Relaxed structures: TaW2Si6

In TaW2Si6, one W atom in 6 was replaced by Mn or Hf. All runs used one cell of 27 atoms, in which the atoms and the lattice relaxed.

Mn substituting for W in TaW2Si6 (C2/m), 1 in 6, relaxed in PBE (VASP):
27
Lattice="4.2836 -4.8289 0.0118 -4.2836 -4.8289 -0.0118 3.7052 0 -9.012" pbc="T T T"
Si 1.859 -8.044 -7.986
Si 1.86 -4.829 -7.97
Si 1.859 -1.614 -7.986
Si 4.294 -8.043 -6.972
Si 4.293 -4.829 -6.98
Si 4.294 -1.615 -6.972
W 2.471 -6.438 -5.963
W -1.831 -4.829 -5.971
W 2.471 -3.22 -5.963
Si 4.913 -6.42 -4.963
Si 0.631 -4.829 -5.011
Si 4.913 -3.238 -4.963
Si -1.238 -6.407 -3.995
Si 3.094 -4.829 -3.998
Si -1.238 -3.251 -3.995
W 1.24 -6.439 -3.035
Mn 5.52 -4.829 -3.039
W 1.24 -3.219 -3.035
Si 3.72 -6.407 -2.042
Si -0.615 -4.829 -2.035
Si 3.72 -3.251 -2.042
Si -2.431 -6.416 -1.077
Si -2.431 -3.242 -1.077
Si 1.849 -4.829 -1.031
Ta -0.002 -6.44 -0.015
Ta -4.276 -4.829 -0.021
Ta -0.002 -3.218 -0.015

Hf substituting for W in TaW2Si6 (C2/m), 1 in 6, relaxed in PBE (VASP):
27
Lattice="4.3409 -4.8993 0.0245 -4.3409 -4.8993 -0.0245 3.7281 0 -9.0516" pbc="T T T"
Ta 3.723 -6.522 -9.033
Ta 8.061 -4.899 -9.026
Ta 3.723 -3.277 -9.033
Si 1.854 -8.156 -8.024
Si 1.859 -4.899 -8.021
Si 1.854 -1.642 -8.024
Si 4.334 -8.16 -7.008
Si 4.332 -4.899 -7.002
Si 4.334 -1.639 -7.008
W 2.482 -6.529 -6.028
W -1.85 -4.899 -6.042
W 2.482 -3.269 -6.028
Si 0.634 -8.136 -5.073
Si 0.634 -1.663 -5.073
Si 0.64 -4.899 -5.04
Si 3.126 -8.135 -4.042
Si 3.088 -4.899 -4.027
Si 3.126 -1.663 -4.042
Hf -3.092 -4.899 -3.055
W 1.249 -6.541 -3.044
W 1.249 -3.258 -3.044
Si -0.632 -8.128 -2.015
Si -0.591 -4.899 -2.037
Si -0.632 -1.67 -2.015
Si 1.868 -8.129 -0.992
Si 1.86 -4.899 -1.03
Si 1.868 -1.669 -0.992
